Relaxed structures: Au3Bi2

In Au3Bi2, every Au atom was replaced by Cu, Ag, Pt or Hg. Each began in the structure of Au3Bi2, and the atoms and the lattice relaxed within its symmetry.

Cu3Bi2 (P-3m1), relaxed in PBE (VASP):
{"group": "P-3m1", "cell": {"a": 4.079, "c": 7.648}, "sites": [["Bi", "2d", "1/3", "2/3", 0.7165], ["Cu", "1a", 0, 0, 0], ["Cu", "2d", "1/3", "2/3", 0.0894]]}

Hg3Bi2 (P-3m1), held on the lattice of Au3Bi2, relaxed in PBE (VASP) (doubtful):
{"group": "P-3m1", "cell": {"a": 4.574, "c": 6.943}, "sites": [["Bi", "2d", "1/3", "2/3", 0.626], ["Hg", "1a", 0, 0, 0], ["Hg", "2d", "1/3", "2/3", 0.1511]]}
